Relaxed structures from a DFT study of interstitial K in MoO3 (Pnma)

They can include metastable forms and reference structures, such as a clean host or a free molecule. Learned potentials proposed many of the starting structures, and made any amorphous part.

A periodic cell (1 K, 32 Mo and 96 O atoms, charge +1), relaxed in r2SCAN+rVV10:
129
Lattice="0 7.3568 -7.8071 0 -7.3568 -7.8071 -13.7642 0 0" pbc="T T T"
Mo -5.557 0.905 -13.989
O -3.898 0.889 -13.842
O -6.1 -0.933 -13.694
O -1.073 -0.922 -13.736
O -7.904 0.902 -13.667
O -12.396 0.917 -13.567
O -10.093 -0.925 -13.508
Mo -8.435 -0.931 -13.349
Mo -1.316 -0.907 -12.015
O -2.993 2.781 -11.963
Mo -1.328 2.772 -11.985
O -2.971 -0.96 -11.87
O -5.834 -2.744 -11.823
O -5.771 0.898 -11.808
O -0.729 -2.758 -11.726
O -12.722 -0.909 -11.707
O -0.818 0.922 -11.688
O -12.727 2.768 -11.68
O -10.518 -2.744 -11.567
O -8.216 -0.935 -11.626
O -10.539 0.933 -11.555
O -8.221 2.732 -11.623
Mo -12.173 -2.729 -11.383
Mo -12.195 0.932 -11.394
Mo -5.724 -2.693 -10.094
Mo -5.545 0.919 -10.085
Mo -5.567 4.558 -10.082
K -3.432 -4.732 -9.941
O -4.075 -2.452 -9.872
O -3.889 0.877 -9.923
O -1.159 2.777 -9.878
O -3.914 4.641 -9.901
O -6.003 -4.634 -9.837
O -7.926 -2.771 -9.758
O -1.098 -0.956 -9.835
O -6.211 -0.878 -9.765
O -7.948 0.92 -9.768
O -6.077 2.74 -9.775
O -7.995 4.547 -9.778
O -1.034 -4.563 -9.739
O -12.39 -2.738 -9.661
O -12.433 0.915 -9.673
O -12.434 4.627 -9.675
O -10.129 -4.594 -9.581
O -10.133 -0.907 -9.628
O -10.154 2.73 -9.591
Mo -8.473 -4.611 -9.453
Mo -8.476 -0.9 -9.451
Mo -8.498 2.732 -9.443
Mo -1.29 -0.896 -8.104
Mo -1.31 2.777 -8.142
Mo -1.297 6.457 -8.107
Mo -1.098 -4.562 -7.984
O -5.824 -6.44 -7.901
O -5.837 -2.797 -7.902
O -2.94 -0.922 -7.907
O -5.752 0.911 -7.921
O -12.703 2.773 -7.867
O -2.953 2.764 -7.879
O -5.789 4.573 -7.919
O -0.783 4.614 -7.853
O -2.946 6.466 -7.905
O -0.704 -6.439 -7.759
O -12.654 -4.581 -7.766
O -12.681 -0.889 -7.797
O -0.776 0.94 -7.847
O -12.702 6.438 -7.8
O -10.5 -6.461 -7.656
O -8.189 -4.61 -7.743
O -2.753 -4.544 -7.678
O -10.486 -2.731 -7.651
O -0.676 -2.706 -7.748
O -8.243 -0.927 -7.734
O -10.515 0.939 -7.658
O -8.222 2.742 -7.726
O -10.522 4.593 -7.662
O -8.276 6.394 -7.732
Mo -12.156 -6.452 -7.48
Mo -12.142 -2.713 -7.476
Mo -12.171 0.948 -7.499
Mo -12.179 4.598 -7.501
Mo -5.566 -2.769 -6.182
Mo -5.568 0.902 -6.193
Mo -5.562 4.591 -6.195
O -0.824 2.778 -6.06
O -3.909 -2.729 -6.046
O -3.919 0.885 -5.97
O -3.909 4.628 -6.022
O -6.075 -4.611 -5.851
O -0.908 -4.578 -5.863
O -6.111 -0.934 -5.89
O -1.05 -0.878 -5.93
O -7.911 0.908 -5.869
O -6.071 2.746 -5.868
O -7.904 4.582 -5.854
O -7.914 -2.772 -5.848
O -12.386 -2.727 -5.757
O -12.406 0.958 -5.776
O -12.408 4.592 -5.778
O -10.078 -4.613 -5.728
O -10.1 -0.918 -5.717
O -10.083 2.758 -5.703
Mo -8.423 -4.613 -5.54
Mo -8.444 -0.932 -5.546
Mo -8.427 2.747 -5.543
O -2.802 2.813 -4.392
Mo -1.122 2.783 -4.371
Mo -1.311 -0.907 -4.212
O -2.969 -0.909 -4.096
O -5.774 -2.769 -4.001
O -5.908 0.861 -4.029
O -0.801 -2.731 -3.88
O -12.717 -0.903 -3.895
O -0.757 0.961 -3.915
O -12.697 2.773 -3.88
O -8.245 -0.93 -3.822
O -8.204 2.738 -3.81
O -10.539 -2.779 -3.749
O -10.521 0.922 -3.747
Mo -12.196 -2.754 -3.588
Mo -12.177 0.913 -3.576
Mo -5.798 0.777 -2.303
O -4.168 0.412 -2.112
O -6.296 -1.027 -1.953
O -1.116 -0.843 -2.035
O -12.409 0.935 -1.854
O -7.96 0.888 -1.935
O -10.17 -0.946 -1.827
Mo -8.513 -0.989 -1.64

A periodic cell (1 K, 64 Mo and 192 O atoms, charge +1), relaxed in r2SCAN+rVV10:
257
Lattice="0 0 -15.6142 13.7642 0 -7.8071 0 -14.7136 -7.8071" pbc="T T T"
Mo 12.359 -11.93 -27.672
O 10.702 -11.909 -27.515
O 12.846 -13.792 -27.38
O 12.854 -10.101 -27.359
O 9.665 -13.795 -25.807
Mo 8.012 -13.793 -25.598
O 12.523 -11.956 -25.502
O 9.82 -10.165 -25.521
O 12.467 -8.28 -25.483
O 7.561 -11.928 -25.288
O 5.653 -13.792 -25.218
Mo 12.251 -11.967 -23.783
Mo 12.241 -8.295 -23.757
Mo 12.294 -4.627 -23.751
O 10.591 -12.024 -23.659
O 10.584 -8.295 -23.587
O 10.642 -4.542 -23.561
O 7.996 -13.79 -23.469
O 12.808 -13.793 -23.47
O 7.985 -10.106 -23.46
O 12.766 -10.126 -23.457
O 8.003 -6.431 -23.472
O 12.962 -2.8 -23.468
O 12.782 -6.447 -23.446
O 3.131 -13.79 -23.263
O 5.495 -11.894 -23.286
Mo 1.472 -13.791 -23.135
Mo 8.23 -13.792 -21.739
Mo 8.235 -10.119 -21.742
Mo 8.227 -6.432 -21.748
O 9.888 -13.794 -21.593
O 12.467 -11.961 -21.625
O 9.895 -10.156 -21.605
O 12.466 -8.268 -21.585
O 9.886 -6.413 -21.594
O 12.507 -4.587 -21.58
O 9.764 -2.622 -21.579
O 12.584 -0.904 -21.607
O 5.866 -13.791 -21.452
O 5.881 -6.454 -21.455
O 1.212 -13.791 -21.42
O 7.694 -11.964 -21.436
O 1.222 -10.09 -21.402
O 5.88 -10.117 -21.416
O 7.723 -8.277 -21.43
O 7.668 -4.589 -21.439
O 3.676 -11.941 -21.267
O 3.682 -8.259 -21.29
Mo 5.335 -11.954 -21.118
Mo 5.34 -8.283 -21.13
Mo 12.305 -11.957 -19.895
Mo 12.261 -8.278 -19.858
Mo 12.267 -4.6 -19.854
Mo 12.357 -0.939 -19.868
O 10.606 -8.298 -19.674
O 10.61 -4.551 -19.696
O 10.697 -0.943 -19.73
O 12.849 -13.793 -19.579
O 10.659 -11.982 -19.644
O 8.006 -10.146 -19.56
O 12.817 -10.114 -19.584
O 8.001 -6.427 -19.574
O 12.847 -2.768 -19.553
O 7.904 -2.739 -19.562
O 8.062 -13.792 -19.529
O 0.903 -11.946 -19.541
O 0.87 -8.267 -19.534
O 12.777 -6.434 -19.545
O 3.079 -13.789 -19.381
O 5.584 -11.978 -19.396
O 3.079 -10.085 -19.363
O 5.573 -8.27 -19.405
O 3.054 -6.446 -19.357
O 5.511 -4.641 -19.411
Mo 1.422 -13.792 -19.229
Mo 1.421 -10.097 -19.219
Mo 1.397 -6.435 -19.215
Mo 8.236 -13.792 -17.806
O 12.701 -11.907 -17.778
Mo 8.217 -10.119 -17.832
Mo 8.22 -6.432 -17.848
Mo 8.16 -2.744 -17.84
O 9.873 -10.108 -17.675
O 12.488 -8.278 -17.671
O 9.878 -6.435 -17.685
O 12.464 -4.591 -17.676
O 9.82 -2.698 -17.716
O 12.514 -0.915 -17.698
O 9.895 -13.793 -17.586
O 1.179 -13.792 -17.51
O 5.9 -13.791 -17.475
O 7.7 -11.971 -17.476
O 1.171 -10.109 -17.5
O 5.859 -10.123 -17.538
O 7.695 -8.28 -17.541
O 1.159 -6.446 -17.491
O 5.877 -6.446 -17.529
O 7.68 -4.596 -17.538
O 1.227 -2.775 -17.504
O 5.797 -2.78 -17.542
O 7.56 -0.944 -17.477
O 3.667 -11.96 -17.446
O 3.678 -8.272 -17.42
O 3.65 -4.65 -17.39
O 3.567 -0.994 -17.353
Mo 5.316 -11.952 -17.222
Mo 5.331 -8.278 -17.231
Mo 5.307 -4.616 -17.226
Mo 5.225 -0.949 -17.197
Mo 12.522 -11.874 -16.068
Mo 12.237 -4.575 -15.95
Mo 12.249 -0.904 -15.978
O 10.852 -11.805 -15.909
Mo 12.29 -8.245 -15.944
O 12.933 -13.794 -15.774
O 10.581 -4.571 -15.78
O 10.589 -0.85 -15.847
O 7.916 -10.125 -15.661
O 12.948 -10.074 -15.66
O 10.638 -8.33 -15.749
O 8.002 -6.439 -15.664
O 7.984 -2.765 -15.653
O 12.766 -2.745 -15.652
O 0.859 -11.953 -15.639
O 0.83 -8.288 -15.638
O 12.777 -6.425 -15.639
O 0.915 -4.632 -15.627
O 0.967 -0.94 -15.631
O 3.049 -13.794 -15.502
O 5.461 -11.937 -15.488
O 3.043 -10.084 -15.489
O 5.529 -8.266 -15.501
O 3.066 -6.482 -15.471
O 5.545 -4.596 -15.501
O 3.133 -2.834 -15.454
O 5.489 -0.973 -15.479
O 8.198 -13.789 -15.438
Mo 1.392 -13.793 -15.334
Mo 1.386 -10.12 -15.326
Mo 1.41 -6.473 -15.315
Mo 1.476 -2.816 -15.312
K 10.774 -13.812 -14.512
Mo 8.106 -10.12 -13.93
Mo 8.225 -6.437 -13.94
Mo 8.232 -2.752 -13.934
O 12.572 -11.971 -13.798
O 9.759 -10.258 -13.774
O 12.509 -8.283 -13.772
O 9.884 -6.456 -13.784
O 12.464 -4.602 -13.78
O 9.892 -2.718 -13.795
O 12.468 -0.912 -13.82
Mo 7.771 -13.785 -13.742
O 1.171 -13.792 -13.609
O 5.65 -13.79 -13.615
O 7.387 -11.902 -13.6
O 1.16 -10.101 -13.603
O 5.707 -10.067 -13.624
O 7.665 -8.28 -13.63
O 1.172 -6.455 -13.591
O 5.877 -6.415 -13.648
O 7.718 -4.593 -13.622
O 1.226 -2.782 -13.594
O 5.877 -2.751 -13.608
O 7.692 -0.905 -13.63
O 3.498 -11.898 -13.543
O 3.609 -8.178 -13.489
O 3.679 -4.608 -13.483
O 3.674 -0.926 -13.456
Mo 5.149 -11.883 -13.313
Mo 5.264 -8.219 -13.324
Mo 5.337 -4.585 -13.322
Mo 5.333 -0.914 -13.31
O 9.23 -13.755 -12.919
Mo 12.266 -4.591 -12.052
Mo 12.31 -0.915 -12.089
Mo 12.27 -8.27 -12.046
O 10.613 -8.319 -11.89
O 10.613 -4.566 -11.86
O 0.918 -11.948 -11.76
O 7.905 -10.132 -11.756
O 7.998 -6.442 -11.766
O 12.826 -2.757 -11.778
O 8.002 -2.724 -11.752
O 10.665 -0.896 -11.831
O 0.848 -8.269 -11.722
O 12.779 -6.436 -11.737
O 0.865 -4.603 -11.726
O 0.905 -0.925 -11.734
O 3.098 -13.79 -11.61
O 7.328 -13.796 -11.57
O 5.345 -11.918 -11.589
O 3.066 -10.051 -11.598
O 5.509 -8.226 -11.602
O 5.57 -4.599 -11.598
O 3.079 -2.788 -11.552
O 5.584 -0.888 -11.588
O 3.049 -6.422 -11.546
Mo 1.442 -13.791 -11.442
Mo 1.412 -10.1 -11.424
Mo 1.392 -6.436 -11.407
Mo 1.42 -2.774 -11.414
Mo 8.159 -10.126 -10.034
Mo 8.219 -6.439 -10.04
Mo 8.216 -2.752 -10.025
O 12.718 -0.966 -9.975
O 9.878 -6.436 -9.881
O 12.498 -4.592 -9.863
O 9.872 -2.763 -9.871
O 1.25 -13.791 -9.711
O 1.218 -10.097 -9.694
O 5.797 -10.09 -9.736
O 7.678 -8.274 -9.731
O 1.152 -6.426 -9.684
O 5.877 -6.424 -9.722
O 7.695 -4.59 -9.733
O 1.165 -2.761 -9.695
O 5.86 -2.746 -9.731
O 7.698 -0.898 -9.668
O 3.65 -8.221 -9.579
O 3.678 -4.601 -9.611
O 3.67 -0.912 -9.639
O 3.566 -11.876 -9.538
Mo 5.226 -11.922 -9.389
Mo 5.308 -8.255 -9.418
Mo 5.332 -4.592 -9.424
Mo 5.319 -0.917 -9.414
Mo 12.533 -1.001 -8.266
O 10.863 -1.085 -8.113
O 7.92 -2.741 -7.852
O 0.96 -11.93 -7.823
O 0.905 -8.24 -7.819
O 0.828 -4.584 -7.833
O 0.859 -0.918 -7.833
O 5.548 -8.275 -7.694
O 3.06 -6.393 -7.665
O 5.533 -4.603 -7.695
O 3.042 -2.787 -7.688
O 5.466 -0.931 -7.68
O 3.128 -10.034 -7.644
Mo 1.47 -10.056 -7.505
Mo 1.405 -6.399 -7.508
Mo 1.385 -2.752 -7.523
Mo 8.111 -2.747 -6.121
O 1.169 -6.414 -5.784
O 1.163 -2.771 -5.8
O 5.719 -2.799 -5.819
O 7.408 -0.959 -5.788
O 3.616 -4.688 -5.689
O 3.504 -0.975 -5.736
Mo 5.271 -4.648 -5.519
Mo 5.155 -0.984 -5.507
O 0.922 -0.923 -3.954
O 0.85 -4.602 -3.916
O 3.068 -2.821 -3.798
O 5.351 -0.952 -3.783
Mo 1.415 -2.771 -3.619

A periodic cell (32 Mo and 96 O atoms), relaxed in HSE06:
128
Lattice="0 7.3568 -7.8071 0 -7.3568 -7.8071 -13.7642 0 0" pbc="T T T"
Mo -5.468 0.92 -13.98
O -3.828 0.92 -13.796
O -5.983 -0.92 -13.67
O -1.212 -0.919 -13.736
O -7.781 0.92 -13.654
O -12.553 0.92 -13.589
O -9.936 -0.92 -13.529
Mo -8.296 -0.92 -13.345
Mo -1.414 -0.92 -12.028
Mo -1.414 2.759 -12.028
O -5.671 -2.759 -11.785
O -3.054 -0.919 -11.844
O -5.67 0.92 -11.785
O -3.054 2.759 -11.845
O -0.899 -2.759 -11.719
O -12.866 -0.92 -11.703
O -0.899 0.92 -11.719
O -12.866 2.759 -11.703
O -10.71 -2.759 -11.577
O -8.094 -0.92 -11.637
O -10.71 0.92 -11.577
O -8.094 2.759 -11.637
Mo -12.35 -2.759 -11.394
Mo -12.35 0.92 -11.394
Mo -5.468 -2.759 -10.076
Mo -5.468 0.92 -10.076
Mo -5.468 4.598 -10.076
O -3.828 -2.759 -9.893
O -3.828 0.92 -9.893
O -3.828 4.598 -9.893
O -5.983 -4.598 -9.767
O -1.212 -4.598 -9.833
O -7.781 -2.759 -9.751
O -5.984 -0.92 -9.767
O -1.211 -0.92 -9.833
O -7.781 0.92 -9.751
O -5.983 2.759 -9.767
O -1.212 2.759 -9.833
O -7.781 4.598 -9.751
O -12.553 -2.759 -9.685
O -12.553 0.919 -9.685
O -12.553 4.598 -9.685
O -9.936 -4.598 -9.625
O -9.936 -0.92 -9.625
O -9.936 2.759 -9.625
Mo -8.296 -4.598 -9.442
Mo -8.296 -0.92 -9.442
Mo -8.296 2.759 -9.442
Mo -1.414 -4.598 -8.124
Mo -1.414 -0.92 -8.124
Mo -1.414 2.759 -8.124
Mo -1.414 6.437 -8.124
O -5.671 -6.437 -7.881
O -3.054 -4.598 -7.941
O -5.67 -2.759 -7.881
O -3.054 -0.92 -7.941
O -5.671 0.919 -7.881
O -3.054 2.759 -7.941
O -5.67 4.598 -7.881
O -3.054 6.437 -7.941
O -0.899 -6.437 -7.815
O -12.866 -4.598 -7.799
O -0.899 -2.759 -7.815
O -12.866 -0.92 -7.799
O -0.899 0.92 -7.815
O -12.866 2.759 -7.799
O -0.899 4.598 -7.815
O -12.866 6.437 -7.799
O -10.71 -6.437 -7.673
O -8.094 -4.598 -7.733
O -10.71 -2.759 -7.673
O -8.094 -0.919 -7.733
O -10.71 0.92 -7.673
O -8.094 2.759 -7.733
O -10.71 4.598 -7.673
O -8.094 6.437 -7.733
Mo -12.35 -6.437 -7.49
Mo -12.35 -2.759 -7.49
Mo -12.35 0.92 -7.49
Mo -12.35 4.598 -7.49
Mo -5.468 -2.759 -6.172
Mo -5.468 0.92 -6.172
Mo -5.468 4.598 -6.173
O -3.828 -2.759 -5.989
O -3.828 0.92 -5.989
O -3.828 4.598 -5.989
O -5.984 -4.598 -5.864
O -1.211 -4.598 -5.929
O -5.983 -0.92 -5.863
O -1.212 -0.919 -5.929
O -5.984 2.759 -5.864
O -1.211 2.759 -5.929
O -12.553 -2.759 -5.781
O -7.781 -2.759 -5.848
O -12.553 0.92 -5.781
O -7.781 0.92 -5.847
O -12.553 4.598 -5.781
O -7.781 4.598 -5.848
O -9.936 -4.598 -5.721
O -9.936 -0.92 -5.722
O -9.936 2.759 -5.721
Mo -8.296 -4.598 -5.538
Mo -8.296 -0.92 -5.538
Mo -8.296 2.759 -5.538
Mo -1.414 -0.92 -4.221
Mo -1.414 2.759 -4.221
O -5.671 -2.759 -3.978
O -3.054 -0.92 -4.037
O -5.67 0.92 -3.978
O -3.054 2.759 -4.038
O -0.899 -2.759 -3.912
O -12.866 -0.92 -3.896
O -0.899 0.92 -3.911
O -12.866 2.759 -3.895
O -10.71 -2.759 -3.77
O -8.094 -0.92 -3.83
O -10.71 0.919 -3.77
O -8.094 2.759 -3.83
Mo -12.35 -2.759 -3.586
Mo -12.35 0.92 -3.586
Mo -5.468 0.92 -2.269
O -3.828 0.92 -2.086
O -5.984 -0.92 -1.96
O -1.212 -0.92 -2.026
O -12.553 0.919 -1.878
O -7.781 0.92 -1.944
O -9.936 -0.92 -1.818
Mo -8.296 -0.92 -1.635

A periodic cell (1 K, 32 Mo and 96 O atoms, charge +1), relaxed in HSE06:
129
Lattice="0 7.3568 -7.8071 0 -7.3568 -7.8071 -13.7642 0 0" pbc="T T T"
Mo -5.628 0.908 -14.068
O -6.137 -0.922 -13.8
O -3.995 0.87 -13.844
O -1.092 -0.936 -13.657
O -7.896 0.916 -13.697
O -10.059 -0.941 -13.543
O -12.357 0.894 -13.516
Mo -8.419 -0.931 -13.381
O -2.862 2.757 -12.071
O -5.949 -2.695 -11.962
Mo -1.316 -0.912 -11.95
O -5.802 0.906 -11.861
Mo -1.218 2.758 -11.908
O -2.957 -0.855 -11.807
O -8.214 -0.927 -11.675
O -8.201 2.76 -11.666
O -0.853 -2.774 -11.61
O -12.769 -0.943 -11.641
O -0.76 0.896 -11.599
O -10.654 -2.806 -11.547
O -10.587 0.884 -11.509
O -12.668 2.758 -11.534
Mo -12.286 -2.767 -11.316
Mo -12.225 0.902 -11.307
Mo -5.767 -2.678 -10.268
Mo -5.584 0.941 -10.158
Mo -5.581 4.578 -10.159
O -4.117 -2.545 -10.113
O -6.121 -4.596 -9.977
O -3.945 0.926 -9.979
O -3.942 4.589 -9.979
O -7.916 -2.746 -9.793
O -6.197 -0.881 -9.841
O -7.933 0.936 -9.8
O -6.1 2.76 -9.85
O -1.178 2.758 -9.771
O -7.93 4.585 -9.801
O -1.093 -0.948 -9.749
O -10.06 -4.6 -9.611
O -12.445 -2.757 -9.602
O -10.09 -0.911 -9.639
O -12.443 0.879 -9.603
O -10.084 2.761 -9.619
O -12.444 4.637 -9.603
Mo -8.42 -4.598 -9.478
O -1.35 -4.599 -9.543
Mo -8.45 -0.884 -9.473
Mo -8.443 2.76 -9.473
K -3.896 -4.586 -8.832
Mo -1.377 2.757 -8.056
O -5.775 -6.38 -7.984
O -5.778 -2.812 -7.984
Mo -1.292 -0.928 -8.041
O -5.763 0.929 -7.992
O -5.761 4.59 -7.992
Mo -1.292 6.44 -8.041
Mo -1.004 -4.602 -7.851
O -2.932 -1.032 -7.884
O -3.018 2.757 -7.892
O -2.932 6.543 -7.883
O -8.168 -4.597 -7.782
O -8.227 -0.91 -7.774
O -0.852 0.923 -7.751
O -12.837 2.757 -7.772
O -8.197 2.76 -7.772
O -0.851 4.591 -7.75
O -8.224 6.429 -7.774
O -10.537 -6.481 -7.652
O -0.634 -6.482 -7.696
O -12.667 -4.6 -7.712
O -10.538 -2.718 -7.652
O -0.636 -2.719 -7.695
O -12.719 -0.886 -7.712
O -12.718 6.399 -7.712
O -10.622 0.979 -7.599
O -10.622 4.536 -7.599
Mo -12.171 -6.497 -7.413
Mo -12.173 -2.703 -7.413
Mo -12.261 0.951 -7.417
Mo -12.26 4.563 -7.417
O -2.486 -4.606 -7.095
Mo -5.628 -2.748 -6.262
Mo -5.596 0.923 -6.28
Mo -5.596 4.596 -6.28
O -3.995 -2.714 -6.041
O -6.136 -0.916 -5.992
O -3.966 0.895 -6.029
O -3.967 4.623 -6.026
O -6.104 -4.597 -5.926
O -7.896 -2.754 -5.89
O -7.914 0.925 -5.92
O -6.089 2.759 -5.949
O -7.916 4.593 -5.921
O -1.094 -0.905 -5.85
O -1.217 2.757 -5.846
O -10.037 -4.598 -5.746
O -0.598 -4.598 -5.693
O -12.358 -2.735 -5.708
O -10.059 -0.899 -5.733
O -12.499 0.975 -5.713
O -10.064 2.758 -5.73
O -12.499 4.539 -5.713
Mo -8.398 -4.598 -5.564
Mo -8.418 -0.908 -5.574
Mo -8.425 2.759 -5.582
O -5.941 0.857 -4.152
O -5.799 -2.743 -4.054
Mo -1.318 -0.928 -4.142
Mo -1.361 2.758 -4.14
O -2.959 -0.983 -3.998
O -8.21 -0.911 -3.868
O -8.216 2.759 -3.872
O -3.002 2.76 -3.892
O -0.762 -2.736 -3.792
O -12.77 -0.898 -3.834
O -0.855 0.934 -3.803
O -12.878 2.758 -3.772
O -10.587 -2.723 -3.701
O -10.654 0.965 -3.74
Mo -12.225 -2.742 -3.499
Mo -12.287 0.926 -3.509
Mo -5.761 0.843 -2.458
O -4.11 0.72 -2.298
O -6.19 -0.955 -2.033
O -7.912 0.908 -1.986
O -1.095 -0.894 -1.942
O -10.087 -0.927 -1.832
O -12.444 0.914 -1.794
Mo -8.447 -0.953 -1.667

A periodic cell (1 K, 32 Mo and 96 O atoms, net moment 1 μB), relaxed in HSE06:
129
Lattice="0 7.3568 -7.8071 0 -7.3568 -7.8071 -13.7642 0 0" pbc="T T T"
Mo -5.617 0.905 -14.021
O -6.162 -0.922 -13.824
O -3.977 0.859 -13.835
O -1.089 -0.939 -13.659
O -7.913 0.916 -13.693
O -10.06 -0.94 -13.558
O -12.357 0.894 -13.519
Mo -8.415 -0.93 -13.385
O -2.86 2.758 -12.066
O -5.927 -2.708 -11.95
Mo -1.317 -0.913 -11.95
O -5.789 0.905 -11.851
Mo -1.219 2.759 -11.905
O -2.953 -0.857 -11.806
O -8.226 -0.93 -11.679
O -8.212 2.759 -11.669
O -10.653 -2.808 -11.555
O -0.85 -2.775 -11.61
O -12.765 -0.943 -11.644
O -0.759 0.896 -11.6
O -10.585 0.884 -11.515
O -12.666 2.758 -11.538
Mo -12.282 -2.767 -11.321
Mo -12.22 0.902 -11.312
Mo -5.755 -2.679 -10.231
O -4.098 -2.544 -10.094
Mo -5.571 0.942 -10.115
Mo -5.57 4.576 -10.116
O -6.143 -4.597 -9.984
O -3.925 0.933 -9.972
O -3.924 4.582 -9.973
O -6.221 -0.881 -9.876
O -6.126 2.759 -9.88
O -7.925 -2.747 -9.79
O -7.952 0.934 -9.799
O -1.175 2.759 -9.775
O -7.95 4.585 -9.8
O -10.089 -0.916 -9.652
O -1.094 -0.948 -9.75
O -10.055 -4.599 -9.626
O -12.444 -2.757 -9.606
O -12.442 0.88 -9.607
O -10.085 2.76 -9.633
O -12.442 4.637 -9.607
Mo -8.411 -4.598 -9.48
O -1.357 -4.598 -9.536
Mo -8.444 -0.886 -9.478
Mo -8.44 2.759 -9.479
K -3.93 -4.591 -8.803
Mo -1.375 2.758 -8.058
O -5.771 -6.396 -7.964
O -5.773 -2.798 -7.964
Mo -1.294 -0.925 -8.041
O -5.755 0.924 -7.988
O -5.754 4.594 -7.989
Mo -1.293 6.441 -8.041
O -2.93 -1.024 -7.881
O -3.011 2.758 -7.89
O -2.929 6.54 -7.88
O -8.179 -4.598 -7.783
Mo -1.012 -4.6 -7.846
O -8.236 -0.911 -7.778
O -0.849 0.926 -7.753
O -12.832 2.758 -7.776
O -8.212 2.759 -7.778
O -0.848 4.591 -7.753
O -8.235 6.428 -7.779
O -10.539 -6.473 -7.659
O -0.637 -6.481 -7.694
O -12.672 -4.599 -7.714
O -10.541 -2.724 -7.659
O -0.64 -2.718 -7.693
O -12.717 -0.886 -7.716
O -12.715 6.401 -7.716
O -10.62 0.979 -7.606
O -10.619 4.537 -7.607
Mo -12.171 -6.494 -7.418
Mo -12.172 -2.704 -7.418
Mo -12.256 0.951 -7.423
Mo -12.255 4.565 -7.423
O -2.492 -4.605 -7.091
Mo -5.617 -2.745 -6.214
Mo -5.592 0.92 -6.245
Mo -5.593 4.597 -6.246
O -3.976 -2.703 -6.031
O -6.161 -0.918 -6.016
O -3.954 0.897 -6.023
O -6.118 2.759 -5.995
O -3.955 4.621 -6.023
O -6.123 -4.598 -5.949
O -7.912 -2.755 -5.886
O -1.09 -0.901 -5.851
O -7.927 0.924 -5.918
O -7.928 4.593 -5.918
O -10.037 -4.598 -5.755
O -1.217 2.758 -5.85
O -0.601 -4.598 -5.692
O -12.358 -2.734 -5.711
O -10.059 -0.9 -5.749
O -12.498 0.975 -5.718
O -10.06 2.758 -5.739
O -12.497 4.54 -5.718
Mo -8.394 -4.598 -5.567
Mo -8.414 -0.909 -5.578
Mo -8.417 2.758 -5.585
Mo -1.318 -0.926 -4.142
O -5.923 0.869 -4.141
Mo -1.359 2.759 -4.143
O -5.787 -2.745 -4.045
O -2.954 -0.981 -3.997
O -8.224 -0.909 -3.872
O -8.219 2.759 -3.877
O -2.995 2.76 -3.885
O -0.76 -2.735 -3.793
O -12.766 -0.897 -3.837
O -0.851 0.936 -3.803
O -12.876 2.758 -3.776
O -10.586 -2.722 -3.708
O -10.653 0.967 -3.748
Mo -12.22 -2.741 -3.505
Mo -12.283 0.927 -3.514
Mo -5.751 0.842 -2.421
O -4.094 0.711 -2.283
O -6.216 -0.957 -2.068
O -7.923 0.908 -1.983
O -1.094 -0.892 -1.943
O -10.087 -0.923 -1.845
O -12.444 0.917 -1.799
Mo -8.442 -0.953 -1.671
